Relaxed structures: ScCuO2

Hydrostatic pressure was applied to ScCuO2. The atoms and the lattice relaxed at each pressure.

ScCuO2 (R-3m), relaxed in PBEsol (VASP):
{"group": "R-3m", "cell": {"a": 3.207, "c": 16.984}, "sites": [["Cu", "3a", 0, 0, 0], ["O", "6c", 0, 0, 0.107], ["Sc", "3b", 0, 0, 0.5]]}

ScCuO2 (R-3m), at 2.5 GPa, relaxed in PBEsol (VASP):
{"group": "R-3m", "cell": {"a": 3.183, "c": 16.953}, "sites": [["Cu", "3a", 0, 0, 0], ["O", "6c", 0, 0, 0.1068], ["Sc", "3b", 0, 0, 0.5]]}

ScCuO2 (R-3m), at 5 GPa, relaxed in PBEsol (VASP):
{"group": "R-3m", "cell": {"a": 3.16, "c": 16.924}, "sites": [["Cu", "3a", 0, 0, 0], ["O", "6c", 0, 0, 0.1066], ["Sc", "3b", 0, 0, 0.5]]}

ScCuO2 (R-3m), at 7.5 GPa, relaxed in PBEsol (VASP):
{"group": "R-3m", "cell": {"a": 3.138, "c": 16.899}, "sites": [["Cu", "3a", 0, 0, 0], ["O", "6c", 0, 0, 0.1064], ["Sc", "3b", 0, 0, 0.5]]}
